Relaxed structures: HgPbSTe

Films of HgPbSTe with (11-20) faces were cut to different thicknesses. Each has the bulk's composition, and bare surfaces. Indices refer to the conventional cell of the ordered crystal (R3m). The in-plane lattice was held at the bulk's, and all atoms relaxed.

The (11-20) surface of HgPbSTe (R3m), 4.8 Å film, relaxed in PBEsol (VASP):
8
Lattice="6.8245 -0.0009 0 -3.3712 7.5944 0 0 0 15.3983" pbc="T T F"
Te -2.186 6.436 6.129
Pb 3.837 0.203 6.347
S 2.827 2.666 6.791
Hg 4.977 3.982 7.3
Hg 6.663 0.185 8.098
S 1.141 6.463 8.607
Pb 2.152 4 9.051
Te -0.5 2.639 9.269

The (11-20) surface of HgPbSTe (R3m), 7.2 Å film, relaxed in PBEsol (VASP):
12
Lattice="6.8245 -0.0009 0 -3.3712 7.5944 0 0 0 17.7966" pbc="T T F"
Te -2.272 6.691 6.342
Pb 3.948 0.163 6.468
S 2.846 2.542 6.599
Hg 4.835 4.068 6.997
Te -0.494 2.63 8.898
Pb 2.141 3.903 8.898
S 1.012 6.771 8.898
Hg -3.202 7.227 8.898
Hg 4.835 4.068 10.799
S 2.846 2.542 11.198
Pb 3.948 0.163 11.329
Te -2.272 6.691 11.455

The (11-20) surface of HgPbSTe (R3m), 9.6 Å film, relaxed in PBEsol (VASP):
16
Lattice="6.8245 -0.0009 0 -3.3712 7.5944 0 0 0 20.1949" pbc="T T F"
Te -2.292 6.639 6.296
Pb 3.918 0.091 6.362
S 2.858 2.454 6.718
Hg 4.785 4.038 7.054
S 1.013 6.658 8.788
Hg -3.311 7.49 8.75
Te -0.468 2.749 9.015
Pb 2.212 4.052 8.993
Pb 3.898 0.255 11.202
Te -2.154 6.547 11.18
S 2.698 2.861 11.406
Hg -1.626 3.693 11.445
Hg 6.471 0.241 13.14
S 1.173 6.251 13.477
Pb 2.233 3.888 13.833
Te -0.607 2.841 13.899
